Relaxed structures: La6BiO12

In La6BiO12, every O atom was replaced by S or Se. Each began in the structure of La6BiO12, and the atoms and the lattice relaxed within its symmetry.

La6BiO12 (R-3), relaxed in HISS:
{"group": "R-3", "cell": {"a": 10.403, "c": 9.911}, "sites": [["Bi", "3a", 0, 0, 0], ["La", "18f", 0.0497, 0.2576, 0.652], ["O", "18f", 0.0377, 0.2265, 0.4032], ["O", "18f", 0.0416, 0.1905, 0.8923]]}

La6BiS12 (R-3), relaxed in PBEsol:
{"group": "R-3", "cell": {"a": 12.08, "c": 12.018}, "sites": [["Bi", "3a", 0, 0, 0], ["La", "18f", 0.0411, 0.2683, 0.6303], ["S", "18f", 0.0327, 0.2188, 0.4001], ["S", "18f", 0.0905, 0.2271, 0.877]]}

La6BiS12 (R-3), relaxed in HSE06:
{"group": "R-3", "cell": {"a": 12.188, "c": 12.186}, "sites": [["Bi", "3a", 0, 0, 0], ["La", "18f", 0.0411, 0.2676, 0.6299], ["S", "18f", 0.0326, 0.2202, 0.4006], ["S", "18f", 0.0905, 0.226, 0.8786]]}

La6BiS12 (R-3), relaxed in HISS:
{"group": "R-3", "cell": {"a": 12.173, "c": 12.177}, "sites": [["Bi", "3a", 0, 0, 0], ["La", "18f", 0.0413, 0.2677, 0.63], ["S", "18f", 0.0326, 0.2203, 0.4006], ["S", "18f", 0.0905, 0.2248, 0.8787]]}

La6BiSe12 (R-3), relaxed in PBEsol:
{"group": "R-3", "cell": {"a": 12.662, "c": 12.382}, "sites": [["Bi", "3a", 0, 0, 0], ["La", "18f", 0.0415, 0.2703, 0.6308], ["Se", "18f", 0.032, 0.2155, 0.3974], ["Se", "18f", 0.0867, 0.224, 0.8777]]}

La6BiSe12 (R-3), relaxed in HSE06:
{"group": "R-3", "cell": {"a": 12.765, "c": 12.623}, "sites": [["Bi", "3a", 0, 0, 0], ["La", "18f", 0.0412, 0.2691, 0.6294], ["Se", "18f", 0.0319, 0.2178, 0.3983], ["Se", "18f", 0.0881, 0.2247, 0.8785]]}

La6BiSe12 (R-3), relaxed in HISS:
{"group": "R-3", "cell": {"a": 12.745, "c": 12.626}, "sites": [["Bi", "3a", 0, 0, 0], ["La", "18f", 0.0413, 0.2691, 0.6293], ["Se", "18f", 0.0319, 0.218, 0.3984], ["Se", "18f", 0.0886, 0.2242, 0.8783]]}
